Relaxed structures: FeCo3S8

In FeCo3S8, one S atom in 16 (next to 3 Co and 1 S) was replaced by N or Se. All runs used one cell of 24 atoms, in which the atoms and the lattice relaxed.

N substituting for S (next to 3 Co and 1 S) in FeCo3S8 (R-3), 1 in 16, spin-polarized, relaxed in PBEsol (VASP):
{"group": "R3", "cell": {"a": 7.555, "c": 18.392}, "sites": [["Co", "9b", 0.0108, 0.5054, 0.4982], ["Co", "9b", 0.1667, 0.8326, 0.3342], ["Fe", "3a", 0, 0, 0.0003], ["Fe", "3a", 0, 0, 0.5003], ["N", "3a", 0, 0, 0.7986], ["S", "3a", 0, 0, 0.1905], ["S", "3a", 0, 0, 0.3065], ["S", "3a", 0, 0, 0.707], ["S", "9b", 0.0111, 0.7575, 0.0635], ["S", "9b", 0.012, 0.7588, 0.5638], ["S", "9b", 0.0896, 0.4149, 0.1036], ["S", "9b", 0.0939, 0.4157, 0.6023]]}

Se substituting for S (next to 3 Co and 1 S) in FeCo3S8 (R-3), 1 in 16, spin-polarized, relaxed in PBEsol (VASP):
{"group": "R3", "cell": {"a": 7.64, "c": 18.689}, "sites": [["Co", "9b", 0.0008, 0.5003, 0.9997], ["Co", "9b", 0.1709, 0.8286, 0.834], ["Fe", "3a", 0, 0, 0.4999], ["Fe", "3a", 0, 0, 0.9996], ["S", "3a", 0, 0, 0.1931], ["S", "3a", 0, 0, 0.3095], ["S", "3a", 0, 0, 0.6868], ["S", "9b", 0.0084, 0.757, 0.5628], ["S", "9b", 0.0088, 0.7579, 0.063], ["S", "9b", 0.0895, 0.4143, 0.6038], ["S", "9b", 0.0911, 0.414, 0.1036], ["Se", "3a", 0, 0, 0.8105]]}
